Crystal record: Lu3ScSb4 (Pm-3m)

This crystal was derived from LuSb (Fm-3m) by replacing 25% of the Lu by Sc in an ordered pattern.

Structure relaxed by r2SCAN in the program VASP. Relaxed separately: PBEsol (VASP), the machine-learned potential PET-MAD-S 1.6 and OFR2 (VASP).

Computing times, on virtual CPUs of a shared AMD EPYC server
Method | k-points | One run
r2SCAN (VASP) | 6×6×6 | 2.3 min on 4 CPUs
PBEsol (VASP) | 6×6×6 | 3.9 min on 1 CPU
OFR2 (VASP) | 6×6×6 | 2.4 min on 4 CPUs
HSEsol (VASP) | 6×6×6 | 41 min on 16 CPUs
PET-MAD-S 1.6 | n/a | under 1 s on 1 CPU
One run is the wall time to compute the 8-atom cell from scratch, at fixed geometry with those k-points, plus any analysis of its bands, orbitals and charges, which differs between methods. HSEsol (VASP) takes its exact exchange from every second k-point along each axis.

OFR2 is an orbital-free form of r2SCAN, made for metals, which takes the density's Laplacian in place of the kinetic energy density.

The crystal is cubic, Pm-3m (No. 221), with a = 6.038 Å. Its sites are Sb 1b (1/2, 1/2, 1/2), 3d (0, 0, 1/2); Sc 1a (0, 0, 0); Lu 3c (0, 1/2, 1/2). Lu has 6 Sb at 3.02 Å; Sc has 6 Sb at 3.02 Å.

At 0 K, r2SCAN finds no imaginary vibration at the zone centre. Its r2SCAN energy of mixing from LuSb and ScSb in the Fm-3m structure is +9 meV/atom.

Property | r2SCAN | PBEsol | PET-MAD-S 1.6 | OFR2
Formation energy (eV/atom) | −1.188 | −1.001 | −1.205 | −1.108
Volume per atom (Å³) | 27.52 | 26.46 | 26.98 | 26.63
Bulk modulus (GPa) | n/a | 68 | 66 | n/a
Shear modulus (GPa) | n/a | 41 | 45 | n/a
Debye temperature from elasticity (K) | n/a | 246 | 259 | n/a

It has no band gap in r2SCAN. It has none in HSEsol either.